Relaxed structures: NbS2

A uniaxial stress strained NbS2 along [1-100]. Positive strain is tensile. The atoms and the rest of the lattice relaxed, so that the only stress is the imposed one.

NbS2 (P63/mmc), relaxed in r2SCAN+D3(BJ) (VASP):
{"group": "P6_3/mmc", "cell": {"a": 3.331, "c": 11.931}, "sites": [["Nb", "2b", 0, 0, 0.25], ["S", "4f", "1/3", "2/3", 0.1201]]}

NbS2 (P63/mmc), relaxed in LDA (Quantum ESPRESSO):
{"group": "P6_3/mmc", "cell": {"a": 3.277, "c": 11.365}, "sites": [["Nb", "2b", 0, 0, 0.25], ["S", "4f", "1/3", "2/3", 0.1135]]}

NbS2 (P63/mmc), -0.75% uniaxial strain along [1-100], relaxed in r2SCAN+D3(BJ) (VASP):
{"group": "Cmcm", "cell": {"a": 3.34, "b": 5.725, "c": 11.943}, "sites": [["Nb", "4c", 0, 0.0024, 0.25], ["S", "8f", 0, 0.3319, 0.62]]}

NbS2 (P63/mmc), -0.75% uniaxial strain along [1-100], relaxed in rev-vdW-DF2 (VASP):
{"group": "Cmcm", "cell": {"a": 3.332, "b": 5.714, "c": 11.8}, "sites": [["Nb", "4c", 0, 0.0025, 0.25], ["S", "8f", 0, 0.3318, 0.6171]]}

NbS2 (P63/mmc), -0.75% uniaxial strain along [1-100], relaxed in LDA (SIESTA):
{"group": "Cmcm", "cell": {"a": 3.288, "b": 5.64, "c": 11.32}, "sites": [["Nb", "4c", 0, 0.0026, 0.25], ["S", "8f", 0, 0.3315, 0.6122]]}

NbS2 (P63/mmc), +0.75% uniaxial strain along [1-100], relaxed in r2SCAN+D3(BJ) (VASP):
{"group": "Cmcm", "cell": {"a": 3.322, "b": 5.812, "c": 11.92}, "sites": [["Nb", "4c", 0, 0.0025, 0.25], ["S", "8f", 0, 0.3349, 0.1202]]}

NbS2 (P63/mmc), +0.75% uniaxial strain along [1-100], relaxed in rev-vdW-DF2 (VASP):
{"group": "Cmcm", "cell": {"a": 3.316, "b": 5.8, "c": 11.776}, "sites": [["Nb", "4c", 0, 0.0022, 0.25], ["S", "8f", 0, 0.3347, 0.1173]]}

NbS2 (P63/mmc), +0.75% uniaxial strain along [1-100], relaxed in LDA (SIESTA):
{"group": "Cmcm", "cell": {"a": 3.274, "b": 5.725, "c": 11.294}, "sites": [["Nb", "4c", 0, 0.0018, 0.25], ["S", "8f", 0, 0.3343, 0.1124]]}

NbS2 (P63/mmc), +1.5% uniaxial strain along [1-100], relaxed in r2SCAN+D3(BJ) (VASP):
{"group": "Cmcm", "cell": {"a": 3.314, "b": 5.855, "c": 11.908}, "sites": [["Nb", "4c", 0, 0.0042, 0.25], ["S", "8f", 0, 0.3358, 0.1203]]}

NbS2 (P63/mmc), +1.5% uniaxial strain along [1-100], relaxed in rev-vdW-DF2 (VASP):
{"group": "Cmcm", "cell": {"a": 3.308, "b": 5.844, "c": 11.764}, "sites": [["Nb", "4c", 0, 0.0044, 0.25], ["S", "8f", 0, 0.336, 0.1174]]}

NbS2 (P63/mmc), +1.5% uniaxial strain along [1-100], relaxed in LDA (Quantum ESPRESSO):
{"group": "Cmcm", "cell": {"a": 3.263, "b": 5.762, "c": 11.346}, "sites": [["Nb", "4c", 0, 0.0039, 0.25], ["S", "8f", 0, 0.3357, 0.1138]]}

NbS2 (P63/mmc), +1.5% uniaxial strain along [1-100], other dimensions held, relaxed in r2SCAN+D3(BJ) (VASP):
{"group": "Cmcm", "cell": {"a": 3.331, "b": 5.855, "c": 11.933}, "sites": [["Nb", "4c", 0, 0.0032, 0.25], ["S", "8f", 0, 0.3352, 0.1207]]}

NbS2 (P63/mmc), +1.5% uniaxial strain along [1-100], other dimensions held, relaxed in rev-vdW-DF2 (VASP):
{"group": "Cmcm", "cell": {"a": 3.324, "b": 5.844, "c": 11.786}, "sites": [["Nb", "4c", 0, 0.0031, 0.25], ["S", "8f", 0, 0.3352, 0.1178]]}

NbS2 (P63/mmc), +1.5% uniaxial strain along [1-100], other dimensions held, relaxed in LDA (SIESTA):
{"group": "Cmcm", "cell": {"a": 3.281, "b": 5.768, "c": 11.311}, "sites": [["Nb", "4c", 0, 0.002, 0.25], ["S", "8f", 0, 0.3342, 0.1131]]}
